Relaxed structures: InGa3Al2P6

One point defect at a time was put into InGa3Al2P6: Al vacancy; P-on-Al antisite; Al-on-P antisite (site 1 of 3). The perfect cell has 24 atoms. Its lattice was held, and the atoms relaxed.

A neutral Al vacancy in InGa3Al2P6 (P-4m2), 24-atom cell, relaxed in PBEsol (VASP):
23
Lattice="0 5.5192 0 0 0 -5.5192 -16.5828 -2.7596 2.7596" pbc="T T T"
P -6.733 1.374 -4.133
P -1.301 1.39 -4.15
P -4.028 4.144 -4.135
In -8.358 0 -2.76
Al -2.643 0 -2.76
Ga -16.49 2.76 -2.76
Ga -11.305 2.76 -2.76
Ga -5.393 2.76 -2.76
P -12.642 -1.274 -1.486
P -9.921 1.396 -1.364
P -4.028 1.375 -1.385
P -6.733 4.146 -1.386
P -1.301 4.129 -1.369
P -15.179 1.46 -1.3
Ga -16.49 0 0
Ga -11.305 0 0
Ga -5.393 0 0
Al -13.703 2.76 0
In -8.321 2.76 0
Al -2.677 2.76 0
P -15.179 -1.46 1.3
P -9.921 -1.396 1.364
P -12.642 1.274 1.486

A neutral P-on-Al antisite in InGa3Al2P6 (P-4m2), 24-atom cell, relaxed in PBEsol (VASP):
24
Lattice="0 5.5192 0 0 0 -5.5192 -16.5828 -2.7596 2.7596" pbc="T T T"
P -6.722 1.38 -4.139
P -1.323 1.378 -4.138
P -4.033 4.14 -4.139
P -13.891 0 -2.76
In -8.302 0 -2.76
Al -2.681 0 -2.76
Ga -16.559 2.76 -2.76
Ga -11.219 2.76 -2.76
Ga -5.388 2.76 -2.76
P -12.571 -1.394 -1.366
P -15.209 1.392 -1.367
P -9.89 1.383 -1.376
P -4.033 1.379 -1.381
P -6.722 4.14 -1.38
P -1.323 4.141 -1.382
Ga -16.559 0 0
Ga -11.219 0 0
Ga -5.388 0 0
Al -13.889 2.76 0
In -8.299 2.76 0
Al -2.684 2.76 0
P -15.209 -1.392 1.367
P -9.89 -1.383 1.376
P -12.571 1.394 1.366

A neutral Al-on-P antisite (site 1 of 3) in InGa3Al2P6 (P-4m2), 24-atom cell, spin-polarized, relaxed in PBEsol (VASP):
24
Lattice="0 5.5192 0 0 0 -5.5192 -16.5828 -2.7596 2.7596" pbc="T T T"
P -6.622 1.38 -4.139
P -1.355 1.38 -4.139
P -4.039 4.139 -4.139
In -8.215 0.029 -2.789
Al -2.721 0.018 -2.778
Al -14.008 -0.079 -2.681
Ga -11.094 2.805 -2.714
Ga -5.36 2.777 -2.743
Ga -0.081 2.789 -2.73
P -12.507 -1.38 -1.38
P -15.328 1.38 -1.38
P -9.789 1.38 -1.38
P -4.039 1.38 -1.38
P -6.706 4.139 -1.38
P -1.445 4.139 -1.38
Al -14.008 2.838 -0.079
Ga -11.094 -0.045 -0.045
Ga -5.36 -0.017 -0.017
In -8.215 2.731 0.029
Al -2.721 2.742 0.018
Ga -0.081 5.489 -0.03
P -15.328 -1.38 1.38
P -9.789 -1.38 1.38
Al -12.508 1.38 1.38
